Relaxed structures: CaMgCu

Films of CaMgCu with (100) faces were cut to different thicknesses. Each has the bulk's composition, and bare surfaces. Indices refer to the conventional cell of the ordered crystal (P4/nmm). The in-plane lattice was held at the bulk's, and all atoms relaxed.

CaMgCu (P4/nmm), relaxed in r2SCAN+D3(BJ):
{"group": "P4/nmm", "origin": 2, "cell": {"a": 4.231, "c": 7.523}, "sites": [["Ca", "2c", 0.25, 0.25, 0.6465], ["Cu", "2c", 0.25, 0.25, 0.2279], ["Mg", "2a", 0.25, 0.75, 0]]}

The (100) surface of CaMgCu (P4/nmm), 4.2 Å film, relaxed in r2SCAN:
6
Lattice="4.2695 0 0 0 7.5928 0 0 0 15.1135" pbc="T T F"
Ca 2.135 3.035 6.267
Mg 0 7.091 6.483
Cu 2.135 5.786 7.349
Cu 0 1.806 7.765
Mg 2.135 0.502 8.63
Ca 0 4.558 8.847

The (100) surface of CaMgCu (P4/nmm), 4.2 Å film, relaxed in PBEsol:
6
Lattice="4.2271 0 0 0 7.5435 0 0 0 15.1135" pbc="T T F"
Ca 2.114 2.981 6.288
Mg 0 7.082 6.462
Cu 2.114 5.727 7.303
Cu 0 1.816 7.811
Mg 2.114 0.462 8.651
Ca 0 4.562 8.825

The (100) surface of CaMgCu (P4/nmm), 4.2 Å film, relaxed in r2SCAN+D3(BJ):
6
Lattice="4.2311 0 0 0 7.5232 0 0 0 15.1135" pbc="T T F"
Ca 2.116 3.019 6.248
Mg 0 7.015 6.472
Cu 2.116 5.733 7.365
Cu 0 1.79 7.748
Mg 2.116 0.508 8.642
Ca 0 4.504 8.866

The (100) surface of CaMgCu (P4/nmm), 8.5 Å film, relaxed in r2SCAN:
12
Lattice="4.2695 0 0 0 7.5928 0 0 0 19.3406" pbc="T T F"
Mg 0 7.431 6.357
Ca 2.135 2.715 6.536
Cu 2.135 5.79 6.738
Cu 0 1.693 8.43
Mg 2.135 7.582 8.613
Ca 0 4.929 8.709
Ca 2.135 2.664 10.632
Mg 0 0.011 10.728
Cu 2.135 5.9 10.91
Cu 0 1.803 12.603
Ca 0 4.878 12.805
Mg 2.135 0.162 12.984

The (100) surface of CaMgCu (P4/nmm), 8.5 Å film, relaxed in PBEsol:
12
Lattice="4.2271 0 0 0 7.5435 0 0 0 19.3406" pbc="T T F"
Mg 0 7.371 6.362
Ca 2.114 2.702 6.582
Cu 2.114 5.72 6.772
Cu 0 1.697 8.453
Mg 2.114 7.534 8.617
Ca 0 4.889 8.724
Ca 2.114 2.654 10.616
Mg 0 0.009 10.724
Cu 2.114 5.847 10.887
Cu 0 1.823 12.569
Ca 0 4.842 12.758
Mg 2.114 0.173 12.979

The (100) surface of CaMgCu (P4/nmm), 8.5 Å film, relaxed in r2SCAN+D3(BJ):
12
Lattice="4.2311 0 0 0 7.5232 0 0 0 19.3406" pbc="T T F"
Mg 0 7.358 6.358
Ca 2.116 2.693 6.527
Cu 2.116 5.727 6.742
Cu 0 1.685 8.437
Mg 2.116 7.512 8.615
Ca 0 4.875 8.713
Ca 2.116 2.649 10.627
Mg 0 0.011 10.726
Cu 2.116 5.838 10.904
Cu 0 1.796 12.598
Ca 0 4.831 12.813
Mg 2.116 0.165 12.983

The (100) surface of CaMgCu (P4/nmm), 12.7 Å film, relaxed in r2SCAN:
18
Lattice="4.2695 0 0 0 7.5928 0 0 0 23.5677" pbc="T T F"
Mg 0 7.371 6.381
Ca 2.135 2.708 6.544
Cu 2.135 5.757 6.736
Cu 0 1.679 8.434
Mg 2.135 7.592 8.596
Ca 0 4.883 8.703
Mg 0 0.013 10.714
Ca 2.135 2.645 10.712
Cu 2.135 5.882 10.752
Cu 0 1.711 12.816
Ca 0 4.948 12.856
Mg 2.135 7.58 12.854
Ca 2.135 2.71 14.865
Mg 0 0.001 14.971
Cu 2.135 5.914 15.133
Cu 0 1.836 16.832
Ca 0 4.885 17.024
Mg 2.135 0.221 17.187

The (100) surface of CaMgCu (P4/nmm), 12.7 Å film, relaxed in PBEsol:
18
Lattice="4.2271 0 0 0 7.5435 0 0 0 23.5677" pbc="T T F"
Mg 0 7.326 6.401
Ca 2.114 2.697 6.597
Cu 2.114 5.696 6.784
Cu 0 1.69 8.472
Mg 2.114 0.003 8.619
Ca 0 4.848 8.73
Mg 0 0.015 10.723
Ca 2.114 2.639 10.722
Cu 2.114 5.824 10.76
Cu 0 1.719 12.808
Ca 0 4.904 12.846
Mg 2.114 7.528 12.845
Ca 2.114 2.696 14.838
Mg 0 7.541 14.949
Cu 2.114 5.853 15.096
Cu 0 1.848 16.784
Ca 0 4.847 16.971
Mg 2.114 0.217 17.166

The (100) surface of CaMgCu (P4/nmm), 12.7 Å film, relaxed in r2SCAN+D3(BJ):
18
Lattice="4.2311 0 0 0 7.5232 0 0 0 23.5677" pbc="T T F"
Mg 0 7.307 6.387
Ca 2.116 2.686 6.541
Cu 2.116 5.699 6.751
Cu 0 1.674 8.452
Mg 2.116 0 8.608
Ca 0 4.831 8.716
Mg 0 0.015 10.719
Ca 2.116 2.629 10.716
Cu 2.116 5.818 10.76
Cu 0 1.706 12.808
Mg 2.116 7.509 12.849
Ca 0 4.894 12.852
Ca 2.116 2.692 14.852
Mg 0 0 14.959
Cu 2.116 5.849 15.115
Cu 0 1.824 16.816
Ca 0 4.837 17.027
Mg 2.116 0.216 17.18

The (100) surface of CaMgCu (P4/nmm), 16.9 Å film, relaxed in r2SCAN:
24
Lattice="4.2695 0 0 0 7.5928 0 0 0 27.7948" pbc="T T F"
Mg 0 7.38 6.404
Ca 2.135 2.708 6.552
Cu 2.135 5.752 6.743
Cu 0 1.684 8.426
Mg 2.135 0.007 8.594
Ca 0 4.885 8.704
Mg 0 0.019 10.699
Ca 2.135 2.648 10.712
Cu 2.135 5.872 10.735
Cu 0 1.717 12.812
Ca 0 4.916 12.84
Mg 2.135 7.592 12.829
Mg 0 0.001 14.966
Ca 2.135 2.677 14.955
Cu 2.135 5.876 14.983
Cu 0 1.72 17.06
Ca 0 4.944 17.083
Mg 2.135 7.574 17.095
Ca 2.135 2.708 19.091
Mg 0 7.585 19.201
Cu 2.135 5.909 19.368
Cu 0 1.841 21.052
Ca 0 4.885 21.242
Mg 2.135 0.213 21.391

The (100) surface of CaMgCu (P4/nmm), 16.9 Å film, relaxed in PBEsol:
24
Lattice="4.2271 0 0 0 7.5435 0 0 0 27.7948" pbc="T T F"
Mg 0 7.33 6.452
Ca 2.114 2.7 6.637
Cu 2.114 5.69 6.82
Cu 0 1.697 8.493
Mg 2.114 0.012 8.642
Ca 0 4.849 8.759
Mg 0 0.02 10.734
Ca 2.114 2.643 10.742
Cu 2.114 5.816 10.765
Mg 2.114 0.003 12.842
Cu 0 1.729 12.823
Ca 0 4.874 12.847
Ca 2.114 2.67 14.947
Cu 2.114 5.814 14.972
Mg 0 7.54 14.952
Cu 0 1.727 17.03
Ca 0 4.9 17.052
Mg 2.114 7.524 17.06
Ca 2.114 2.695 19.036
Mg 0 7.532 19.153
Cu 2.114 5.846 19.302
Cu 0 1.853 20.975
Ca 0 4.844 21.158
Mg 2.114 0.214 21.343

The (100) surface of CaMgCu (P4/nmm), 16.9 Å film, relaxed in r2SCAN+D3(BJ):
24
Lattice="4.2311 0 0 0 7.5232 0 0 0 27.7948" pbc="T T F"
Mg 0 7.31 6.42
Ca 2.116 2.682 6.566
Cu 2.116 5.69 6.769
Cu 0 1.673 8.459
Mg 2.116 0.002 8.622
Ca 0 4.831 8.732
Mg 0 0.019 10.723
Ca 2.116 2.629 10.732
Cu 2.116 5.809 10.759
Mg 2.116 -0.001 12.839
Cu 0 1.712 12.822
Ca 0 4.863 12.849
Ca 2.116 2.66 14.946
Mg 0 0.001 14.956
Cu 2.116 5.812 14.972
Cu 0 1.714 17.036
Ca 0 4.894 17.063
Mg 2.116 7.504 17.072
Ca 2.116 2.692 19.063
Mg 0 7.521 19.173
Cu 2.116 5.851 19.335
Cu 0 1.833 21.025
Ca 0 4.841 21.229
Mg 2.116 0.214 21.375
